Relaxed structures: MgCo2

Films of MgCo2 with (10-10) faces were cut to different thicknesses. Each has the bulk's composition, and bare surfaces. The in-plane lattice was held at the bulk's, and all atoms relaxed.

The (10-10) surface of MgCo2 (P63/mmc), 4.1 Å film, spin-polarized, relaxed in PBEsol:
12
Lattice="4.755 0 0 0 7.7526 0 0 0 15.803" pbc="T T F"
Mg 0 0.393 6.475
Mg 0 3.484 6.475
Co 2.377 1.938 6.585
Co 1.103 5.814 7.344
Co 3.652 5.814 7.344
Co 2.377 0 7.902
Co 2.377 3.876 7.902
Co 1.103 1.938 8.459
Co 3.652 1.938 8.459
Co 2.377 5.814 9.218
Mg 0 4.269 9.328
Mg 0 7.36 9.328

The (10-10) surface of MgCo2 (P63/mmc), 8.2 Å film, spin-polarized, relaxed in PBEsol:
24
Lattice="4.755 0 0 0 7.7526 0 0 0 19.9124" pbc="T T F"
Mg 0 0.408 6.501
Mg 0 3.468 6.501
Co 2.377 1.938 6.622
Co 1.138 5.814 7.299
Co 3.617 5.814 7.299
Co 2.377 3.912 7.796
Co 2.377 7.717 7.796
Co 1.138 1.938 8.558
Co 3.617 1.938 8.558
Mg 0 4.369 9.304
Co 2.377 5.814 9.339
Mg 0 7.26 9.304
Mg 2.377 0.493 10.609
Co 0 1.938 10.574
Mg 2.377 3.383 10.609
Co 1.239 5.814 11.355
Co 3.516 5.814 11.355
Co 0 0.036 12.116
Co 0 3.84 12.116
Co 1.24 1.938 12.613
Co 3.515 1.938 12.613
Co 0 5.814 13.29
Mg 2.377 4.285 13.411
Mg 2.377 7.344 13.411

The (10-10) surface of MgCo2 (P63/mmc), 12.3 Å film, spin-polarized, relaxed in PBEsol:
36
Lattice="4.755 0 0 0 7.7526 0 0 0 24.0219" pbc="T T F"
Mg 0 0.418 6.492
Mg 0 3.458 6.492
Co 2.377 1.938 6.626
Co 1.139 5.814 7.281
Co 3.616 5.814 7.281
Co 2.377 3.914 7.788
Co 2.377 7.715 7.788
Co 1.142 1.938 8.57
Co 3.613 1.938 8.57
Mg 0 4.365 9.278
Co 2.377 5.814 9.327
Mg 0 7.264 9.278
Mg 2.377 0.494 10.618
Co 0 1.938 10.589
Mg 2.377 3.382 10.618
Co 1.222 5.814 11.334
Co 3.533 5.814 11.334
Co 0 0 12.011
Co 0 3.876 12.011
Co 1.222 1.938 12.688
Co 3.533 1.938 12.688
Mg 2.377 4.37 13.404
Co 0 5.814 13.433
Mg 2.377 7.259 13.404
Mg 0 0.489 14.743
Co 2.377 1.938 14.695
Mg 0 3.388 14.743
Co 1.142 5.814 15.452
Co 3.613 5.814 15.452
Co 2.377 0.038 16.234
Co 2.377 3.839 16.234
Co 1.139 1.938 16.741
Co 3.616 1.938 16.741
Co 2.377 5.814 17.396
Mg 0 4.294 17.529
Mg 0 7.335 17.529
